Relaxed structures: In7P6As

One point defect at a time was put into In7P6As: In vacancy (site 1 of 4); H interstitial. The perfect cell has 28 atoms. Its lattice was held, and the atoms relaxed.

In7P6As (C2), relaxed in r2SCAN:
{"group": "C2", "cell": {"a": 13.269, "b": 5.935, "c": 9.384, "beta": 98.14}, "sites": [["As", "2a", 0, 0.8932, 0], ["In", "2b", 0, 0.1388, 0.5], ["In", "4c", 0.0724, 0.6372, 0.2193], ["In", "4c", 0.1455, 0.15, 0.9263], ["In", "4c", 0.2143, 0.6432, 0.6428], ["P", "4c", 0.0717, 0.3925, 0.7113], ["P", "4c", 0.1436, 0.8927, 0.4294], ["P", "4c", 0.2146, 0.3931, 0.1438]]}

In7P6As (started in C2), relaxed in PBEsol (doubtful: it relaxed to a cell whose proportions differ from the given one's by over 8%):
28
Lattice="-6.6037 -2.951 0.0025 -5.2808 2.954 -9.2517 1.3244 -5.9024 -9.2523" pbc="T T T"
P -5.948 -3.582 -17.849
In -9.202 -5.012 -14.559
As -4.618 -3.579 -13.877
In -6.639 -2.061 -13.194
P -8.577 -3.58 -12.545
In -3.952 -5.093 -11.847
In -10.556 -2.14 -11.845
P -5.947 -6.536 -11.202
P -5.948 -0.632 -11.203
In -7.921 -5.054 -10.572
P -3.288 -3.583 -9.904
P -9.892 -0.63 -9.903
In -5.28 -8.036 -9.25
In -5.281 -2.132 -9.251
P -7.272 -3.583 -8.596
In -2.639 -5.056 -7.93
In -9.243 -2.103 -7.928
P -4.612 -6.537 -7.298
P -4.612 -0.633 -7.298
In -6.608 -5.093 -6.654
In -6.609 0.811 -6.655
P -1.983 -3.582 -5.956
P -8.587 -0.629 -5.954
In -3.922 -2.062 -5.309
As -5.941 -3.581 -4.624
In -7.963 -2.062 -3.94
P -3.297 -0.63 -3.295
In -2.641 -2.105 -1.321

In7P6As (C2), relaxed in r2SCAN+D3(BJ):
{"group": "C2", "cell": {"a": 13.204, "b": 5.91, "c": 9.344, "beta": 98.17}, "sites": [["As", "2a", 0, 0.8932, 0], ["In", "2b", 0, 0.1386, 0.5], ["In", "4c", 0.0724, 0.6372, 0.2193], ["In", "4c", 0.1455, 0.1501, 0.9262], ["In", "4c", 0.2143, 0.6433, 0.6428], ["P", "4c", 0.0717, 0.3925, 0.7112], ["P", "4c", 0.1437, 0.8927, 0.4294], ["P", "4c", 0.2147, 0.3931, 0.1438]]}

A neutral In vacancy (site 1 of 4) in In7P6As (C2), 28-atom cell, relaxed in r2SCAN:
27
Lattice="-6.6347 -2.9676 0.0004 -5.3072 2.9676 -9.2891 1.3275 -5.9352 -9.2895" pbc="T T T"
P -5.98 -3.604 -17.919
In -9.186 -5.122 -14.626
As -4.625 -3.631 -13.931
In -6.663 -2.088 -13.249
P -8.648 -3.588 -12.614
In -3.925 -5.234 -11.924
In -10.665 -2.081 -11.932
P -5.967 -6.737 -11.448
P -5.981 -0.634 -11.247
In -7.895 -5.176 -10.697
P -3.295 -3.638 -9.979
P -9.946 -0.613 -9.927
In -5.335 -8.023 -9.318
In -5.286 -2.158 -9.293
P -7.284 -3.656 -8.664
In -2.655 -5.079 -7.953
In -9.251 -2.128 -7.943
P -4.662 -6.544 -7.279
P -4.616 -0.652 -7.325
In -6.662 0.769 -6.677
In -6.663 -5.026 -6.564
P -2.036 -3.578 -5.95
P -8.553 -0.749 -5.909
In -4.002 -2.043 -5.23
As -6.248 -3.332 -4.507
P -3.128 -0.534 -3.365
In -2.676 -2.074 -1.376

A neutral In vacancy (site 1 of 4) in In7P6As (C2), 28-atom cell, relaxed in PBEsol (doubtful: it relaxed to a cell whose proportions differ from the given one's by over 8%):
27
Lattice="-6.6037 -2.951 0.0025 -5.2808 2.954 -9.2517 1.3244 -5.9024 -9.2523" pbc="T T T"
P -5.947 -3.58 -17.843
In -9.113 -5.107 -14.576
As -4.591 -3.621 -13.881
In -6.623 -2.075 -13.195
P -8.612 -3.562 -12.568
In -3.884 -5.233 -11.885
In -10.622 -2.036 -11.898
P -5.926 -6.769 -11.479
P -5.944 -0.623 -11.203
In -7.834 -5.173 -10.679
P -3.268 -3.632 -9.953
P -9.893 -0.598 -9.881
In -5.31 -7.962 -9.282
In -5.249 -2.151 -9.259
P -7.238 -3.653 -8.639
In -2.641 -5.049 -7.913
In -9.191 -2.118 -7.908
P -4.586 -0.654 -7.295
P -4.654 -6.496 -7.231
In -6.639 0.747 -6.656
In -6.644 -4.964 -6.493
P -2.048 -3.545 -5.911
P -8.478 -0.805 -5.831
In -4.02 -2.029 -5.178
As -6.355 -3.194 -4.421
P -3.039 -0.499 -3.379
In -2.663 -2.051 -1.382

A neutral In vacancy (site 1 of 4) in In7P6As (C2), 28-atom cell, relaxed in r2SCAN+D3(BJ):
27
Lattice="-6.602 -2.955 0.0028 -5.2777 2.955 -9.2467 1.3243 -5.91 -9.2495" pbc="T T T"
P -5.945 -3.589 -17.836
In -9.125 -5.109 -14.563
As -4.596 -3.619 -13.871
In -6.623 -2.079 -13.188
P -8.605 -3.571 -12.559
In -3.895 -5.223 -11.877
In -10.611 -2.06 -11.88
P -5.934 -6.737 -11.431
P -5.946 -0.628 -11.195
In -7.846 -5.166 -10.66
P -3.274 -3.629 -9.941
P -9.891 -0.606 -9.876
In -5.309 -7.983 -9.279
In -5.253 -2.152 -9.251
P -7.243 -3.649 -8.63
In -2.64 -5.056 -7.914
In -9.197 -2.12 -7.903
P -4.589 -0.652 -7.292
P -4.644 -6.514 -7.24
In -6.633 0.756 -6.645
In -6.632 -4.992 -6.517
P -2.033 -3.557 -5.918
P -8.496 -0.774 -5.853
In -3.989 -2.027 -5.193
As -6.257 -3.279 -4.464
P -3.078 -0.511 -3.359
In -2.663 -2.058 -1.375

A neutral H interstitial in In7P6As (C2), 28-atom cell, relaxed in r2SCAN:
29
Lattice="-6.6347 -2.9676 0.0004 -5.3072 2.9676 -9.2891 1.3275 -5.9352 -9.2895" pbc="T T T"
P -5.996 -3.603 -17.913
In -9.294 -5.183 -14.688
As -4.682 -3.697 -13.96
In -6.367 -1.813 -13.359
H -7.866 -3.055 -12.791
P -9.013 -3.912 -12.481
In -4.004 -5.142 -11.874
In -10.684 -2.082 -11.826
P -5.998 -6.607 -11.246
P -6.013 -0.586 -11.19
In -7.997 -5.208 -10.529
P -3.355 -3.682 -9.896
P -9.952 -0.614 -9.895
In -5.327 -8.077 -9.265
In -5.314 -2.165 -9.3
P -7.325 -3.605 -8.673
In -9.31 -2.159 -7.968
In -2.675 -5.138 -7.919
P -4.667 -6.594 -7.29
P -4.658 -0.666 -7.341
In -6.639 -5.08 -6.712
In -6.68 0.761 -6.729
P -2.01 -3.535 -6.037
P -8.627 -0.699 -5.993
In -3.971 -2.059 -5.318
As -5.974 -3.612 -4.642
In -8.008 -2.103 -3.953
P -3.341 -0.63 -3.306
In -2.706 -2.086 -1.312

A neutral H interstitial in In7P6As (C2), 28-atom cell, relaxed in PBEsol (doubtful: it relaxed to a cell whose proportions differ from the given one's by over 8%):
29
Lattice="-6.6037 -2.951 0.0025 -5.2808 2.954 -9.2517 1.3244 -5.9024 -9.2523" pbc="T T T"
P -5.968 -3.584 -17.846
In -9.243 -5.146 -14.628
As -4.653 -3.679 -13.901
In -6.29 -1.766 -13.324
H -7.785 -3.028 -12.727
P -8.948 -3.877 -12.433
In -3.985 -5.115 -11.816
In -10.628 -2.071 -11.776
P -5.97 -6.572 -11.196
P -5.983 -0.584 -11.14
In -7.957 -5.179 -10.482
P -3.338 -3.658 -9.853
P -9.905 -0.61 -9.852
In -5.291 -2.158 -9.257
In -5.302 -8.037 -9.227
P -7.294 -3.585 -8.631
In -2.664 -5.117 -7.89
In -9.27 -2.146 -7.93
P -4.649 -6.561 -7.262
P -4.642 -0.661 -7.311
In -6.612 -5.057 -6.684
In -6.654 0.758 -6.706
P -2.014 -3.516 -6.017
P -8.588 -0.695 -5.965
In -3.962 -2.043 -5.294
As -5.953 -3.596 -4.621
In -7.975 -2.089 -3.931
P -3.33 -0.624 -3.293
In -2.698 -2.076 -1.313

A neutral H interstitial in In7P6As (C2), 28-atom cell, relaxed in r2SCAN+D3(BJ):
29
Lattice="-6.602 -2.955 0.0028 -5.2777 2.955 -9.2467 1.3243 -5.91 -9.2495" pbc="T T T"
P -5.962 -3.586 -17.832
In -9.242 -5.164 -14.62
As -4.657 -3.681 -13.897
In -6.334 -1.804 -13.296
H -7.817 -3.041 -12.733
P -8.966 -3.899 -12.423
In -3.98 -5.118 -11.821
In -10.624 -2.075 -11.771
P -5.963 -6.579 -11.195
P -5.981 -0.581 -11.137
In -7.952 -5.187 -10.481
P -3.334 -3.666 -9.849
P -9.9 -0.61 -9.848
In -5.283 -2.154 -9.259
In -5.298 -8.042 -9.222
P -7.284 -3.589 -8.634
In -2.661 -5.117 -7.88
In -9.259 -2.151 -7.931
P -4.643 -6.568 -7.254
P -4.632 -0.662 -7.309
In -6.605 -5.059 -6.681
In -6.645 0.757 -6.698
P -2.001 -3.519 -6.009
P -8.58 -0.699 -5.965
In -3.952 -2.048 -5.293
As -5.942 -3.599 -4.62
In -7.965 -2.095 -3.933
P -3.324 -0.625 -3.291
In -2.694 -2.075 -1.306
